Computed properties of Nb2Rh3 (I4/mmm)

This crystal was built from V2Rh3 (Immm) by replacing V by Hf, then replacing Hf by Nb.

Method
We optimised the atoms and lattice with plane-wave PBEsol in VASP, keeping the symmetry. We then ran r2SCAN (GPAW) on the result. For comparison we relaxed it with the machine-learned potential PET-OMat-S.

Computing times, on virtual CPUs of a shared Intel Xeon server
Method | k-points | One run
PBEsol (VASP) | 10×10×10 | not given
TM (VASP) | 10×10×10 | not given
r2SCAN (GPAW) | 10×10×10 | 15 min on 4 CPUs
RPA@r2SCAN (VASP) | n/a | not given
PET-OMat-S | n/a | under 1 s on 1 CPU
One run is the wall time to compute the 5-atom cell from scratch, at fixed geometry with those k-points, plus any analysis of its bands, orbitals and charges, which differs between methods. The RPA's time for a cell covers about twenty starts of its program, on the primitive cell and several k-meshes, which count as one run.

A machine-learned potential finds that this structure, once disturbed, distorts and gains at least 32 meV per atom. The density of states is a broadened average over interpolated bands, and can be 20% or more from the value at the Fermi level itself.

Structure
The crystal is tetragonal (I4/mmm). Its primitive cell in POSCAR format:
Nb2Rh3
1.0
-3.284 0 0
0 3.284 0
1.642 -1.642 -7.1273
Nb Rh
2 3
Direct
0.6101 0.6101 0.2201
0.3899 0.3899 0.7799
0 0 0
0.8054 0.8054 0.6108
0.1946 0.1946 0.3892

Properties
Method | Formation energy (eV/atom) | Volume per atom (Å³) | Density of states at E_F (states/eV per atom)
PBEsol | −0.361 | 15.37 | 0.82
PET-OMat-S | −0.353 | 16.08 | n/a
r2SCAN | n/a | n/a | 0.75

It has no band gap in PBEsol, and the states at the Fermi level are mainly Rh d and Nb d.

Stability
At 0 K, PET-OMat-S finds it unstable against strain. The RPA's numerical error is about 5 meV per atom in a crystal with a clear gap and 15 in one without, or at times three times that, so it doesn't resolve smaller differences. In RPA@r2SCAN (VASP), at the PBEsol geometry and so with some strain energy, this crystal's formation energy from the elements is −0.383 eV/atom.